Relaxed structures: NaMnAs

In NaMnAs, every Na atom was replaced by Li, K, Rb or Cs. Each began in the structure of NaMnAs, and the atoms and the lattice relaxed within its symmetry.

LiMnAs (P4/nmm), spin-polarized, relaxed in PBEsol (VASP):
{"group": "P4/nmm", "origin": 2, "cell": {"a": 3.827, "c": 6.346}, "sites": [["As", "2c", 0.25, 0.25, 0.7602], ["Li", "2c", 0.25, 0.25, 0.3419], ["Mn", "2a", 0.25, 0.75, 0]]}

LiMnAs (P4/nmm), spin-polarized, relaxed in PBE (CP2K):
{"group": "P4/nmm", "origin": 2, "cell": {"a": 3.98, "c": 6.495}, "sites": [["As", "2c", 0.25, 0.25, 0.7587], ["Li", "2c", 0.25, 0.25, 0.3488], ["Mn", "2a", 0.25, 0.75, 0]]}

KMnAs (P4/nmm), spin-polarized, relaxed in PBEsol (VASP):
{"group": "P4/nmm", "origin": 2, "cell": {"a": 4.176, "c": 8.022}, "sites": [["As", "2c", 0.25, 0.25, 0.8269], ["K", "2c", 0.25, 0.25, 0.3455], ["Mn", "2a", 0.25, 0.75, 0]]}

KMnAs (P4/nmm), spin-polarized, relaxed in r2SCAN (GPAW):
{"group": "P4/nmm", "origin": 2, "cell": {"a": 4.35, "c": 7.838}, "sites": [["As", "2c", 0.25, 0.25, 0.8171], ["K", "2c", 0.25, 0.25, 0.3517], ["Mn", "2a", 0.25, 0.75, 0]]}

KMnAs (P4/nmm), spin-polarized, relaxed in PBE (CP2K):
{"group": "P4/nmm", "origin": 2, "cell": {"a": 4.347, "c": 8.016}, "sites": [["As", "2c", 0.25, 0.25, 0.8213], ["K", "2c", 0.25, 0.25, 0.3482], ["Mn", "2a", 0.25, 0.75, 0]]}

CsMnAs (P4/nmm), spin-polarized, relaxed in PBEsol (VASP):
{"group": "P4/nmm", "origin": 2, "cell": {"a": 4.078, "c": 12.549}, "sites": [["As", "2c", 0.25, 0.25, 0.8893], ["Cs", "2c", 0.25, 0.25, 0.2689], ["Mn", "2a", 0.25, 0.75, 0]]}

CsMnAs (P4/nmm), spin-polarized, relaxed in PBE (GPAW):
{"group": "P4/nmm", "origin": 2, "cell": {"a": 4.197, "c": 12.728}, "sites": [["As", "2c", 0.25, 0.25, 0.8896], ["Cs", "2c", 0.25, 0.25, 0.2674], ["Mn", "2a", 0.25, 0.75, 0]]}
